Relaxed structures: ZrScAg8

In ZrScAg8, every Zr atom was replaced by Ti, Hf or Ta. Each began in the structure of ZrScAg8, and the atoms and the lattice relaxed within its symmetry.

ZrScAg8 (P4/m), relaxed in optB88-vdW (VASP):
{"group": "P4/m", "cell": {"a": 6.647, "c": 4.092}, "sites": [["Ag", "4j", 0.1999, 0.6022, 0], ["Ag", "4k", 0.0998, 0.2989, 0.5], ["Sc", "1a", 0, 0, 0], ["Zr", "1d", 0.5, 0.5, 0.5]]}

ZrScAg8 (P4/m), relaxed in OFR2 (VASP):
{"group": "P4/m", "cell": {"a": 6.562, "c": 4.033}, "sites": [["Ag", "4j", 0.1993, 0.602, 0], ["Ag", "4k", 0.0998, 0.2999, 0.5], ["Sc", "1a", 0, 0, 0], ["Zr", "1d", 0.5, 0.5, 0.5]]}

ZrScAg8 (P4/m), relaxed in WC (SIESTA):
{"group": "P4/m", "cell": {"a": 6.557, "c": 4.044}, "sites": [["Ag", "4j", 0.1993, 0.6013, 0], ["Ag", "4k", 0.0988, 0.2995, 0.5], ["Sc", "1a", 0, 0, 0], ["Zr", "1d", 0.5, 0.5, 0.5]]}

ScTiAg8 (P4/m), relaxed in PBEsol (our DFT code):
{"group": "P4/m", "cell": {"a": 6.477, "c": 3.989}, "sites": [["Ag", "4j", 0.2053, 0.5994, 0], ["Ag", "4k", 0.1042, 0.3023, 0.5], ["Sc", "1a", 0, 0, 0], ["Ti", "1d", 0.5, 0.5, 0.5]]}

ScTiAg8 (P4/m), relaxed in optB88-vdW (VASP):
{"group": "P4/m", "cell": {"a": 6.581, "c": 4.046}, "sites": [["Ag", "4j", 0.206, 0.5997, 0], ["Ag", "4k", 0.1044, 0.3015, 0.5], ["Sc", "1a", 0, 0, 0], ["Ti", "1d", 0.5, 0.5, 0.5]]}

ScTiAg8 (P4/m), relaxed in OFR2 (VASP):
{"group": "P4/m", "cell": {"a": 6.496, "c": 3.988}, "sites": [["Ag", "4j", 0.2056, 0.5996, 0], ["Ag", "4k", 0.1047, 0.3025, 0.5], ["Sc", "1a", 0, 0, 0], ["Ti", "1d", 0.5, 0.5, 0.5]]}

ScTiAg8 (P4/m), relaxed in r2SCAN+SOC (our DFT code):
{"group": "P4/m", "cell": {"a": 6.554, "c": 4.014}, "sites": [["Ag", "4j", 0.2058, 0.5996, 0], ["Ag", "4k", 0.1045, 0.3025, 0.5], ["Sc", "1a", 0, 0, 0], ["Ti", "1d", 0.5, 0.5, 0.5]]}

ScTiAg8 (P4/m), relaxed in WC (SIESTA):
{"group": "P4/m", "cell": {"a": 6.497, "c": 3.99}, "sites": [["Ag", "4j", 0.2052, 0.599, 0], ["Ag", "4k", 0.1038, 0.302, 0.5], ["Sc", "1a", 0, 0, 0], ["Ti", "1d", 0.5, 0.5, 0.5]]}

HfScAg8 (P4/m), relaxed in PBEsol (our DFT code):
{"group": "P4/m", "cell": {"a": 6.539, "c": 4.013}, "sites": [["Ag", "4j", 0.2005, 0.601, 0], ["Ag", "4k", 0.1016, 0.3001, 0.5], ["Hf", "1d", 0.5, 0.5, 0.5], ["Sc", "1a", 0, 0, 0]]}

HfScAg8 (P4/m), relaxed in optB88-vdW (VASP):
{"group": "P4/m", "cell": {"a": 6.642, "c": 4.066}, "sites": [["Ag", "4j", 0.2015, 0.6012, 0], ["Ag", "4k", 0.102, 0.2994, 0.5], ["Hf", "1d", 0.5, 0.5, 0.5], ["Sc", "1a", 0, 0, 0]]}

HfScAg8 (P4/m), relaxed in OFR2 (VASP):
{"group": "P4/m", "cell": {"a": 6.556, "c": 4.005}, "sites": [["Ag", "4j", 0.2012, 0.6011, 0], ["Ag", "4k", 0.1022, 0.3006, 0.5], ["Hf", "1d", 0.5, 0.5, 0.5], ["Sc", "1a", 0, 0, 0]]}

HfScAg8 (P4/m), relaxed in r2SCAN+SOC (our DFT code):
{"group": "P4/m", "cell": {"a": 6.618, "c": 4.032}, "sites": [["Ag", "4j", 0.2011, 0.6014, 0], ["Ag", "4k", 0.1018, 0.3004, 0.5], ["Hf", "1d", 0.5, 0.5, 0.5], ["Sc", "1a", 0, 0, 0]]}

HfScAg8 (P4/m), relaxed in WC (SIESTA):
{"group": "P4/m", "cell": {"a": 6.557, "c": 4.016}, "sites": [["Ag", "4j", 0.2005, 0.6006, 0], ["Ag", "4k", 0.1006, 0.3, 0.5], ["Hf", "1d", 0.5, 0.5, 0.5], ["Sc", "1a", 0, 0, 0]]}

ScTaAg8 (P4/m), relaxed in PBEsol (our DFT code):
{"group": "P4/m", "cell": {"a": 6.496, "c": 3.999}, "sites": [["Ag", "4j", 0.2048, 0.6017, 0], ["Ag", "4k", 0.1045, 0.3018, 0.5], ["Sc", "1a", 0, 0, 0], ["Ta", "1d", 0.5, 0.5, 0.5]]}

ScTaAg8 (P4/m), relaxed in optB88-vdW (VASP):
{"group": "P4/m", "cell": {"a": 6.597, "c": 4.058}, "sites": [["Ag", "4j", 0.2052, 0.6018, 0], ["Ag", "4k", 0.1047, 0.3009, 0.5], ["Sc", "1a", 0, 0, 0], ["Ta", "1d", 0.5, 0.5, 0.5]]}

ScTaAg8 (P4/m), relaxed in OFR2 (VASP):
{"group": "P4/m", "cell": {"a": 6.511, "c": 4.001}, "sites": [["Ag", "4j", 0.205, 0.6017, 0], ["Ag", "4k", 0.1049, 0.302, 0.5], ["Sc", "1a", 0, 0, 0], ["Ta", "1d", 0.5, 0.5, 0.5]]}

ScTaAg8 (P4/m), relaxed in r2SCAN+SOC (our DFT code):
{"group": "P4/m", "cell": {"a": 6.565, "c": 4.028}, "sites": [["Ag", "4j", 0.2053, 0.6016, 0], ["Ag", "4k", 0.1049, 0.302, 0.5], ["Sc", "1a", 0, 0, 0], ["Ta", "1d", 0.5, 0.5, 0.5]]}

ScTaAg8 (P4/m), relaxed in HSE06 (our DFT code):
{"group": "P4/m", "cell": {"a": 6.603, "c": 4.039}, "sites": [["Ag", "4j", 0.2065, 0.6017, 0], ["Ag", "4k", 0.105, 0.3023, 0.5], ["Sc", "1a", 0, 0, 0], ["Ta", "1d", 0.5, 0.5, 0.5]]}

ScTaAg8 (P4/m), relaxed in WC (SIESTA):
{"group": "P4/m", "cell": {"a": 6.514, "c": 4.005}, "sites": [["Ag", "4j", 0.2044, 0.6011, 0], ["Ag", "4k", 0.1036, 0.3015, 0.5], ["Sc", "1a", 0, 0, 0], ["Ta", "1d", 0.5, 0.5, 0.5]]}
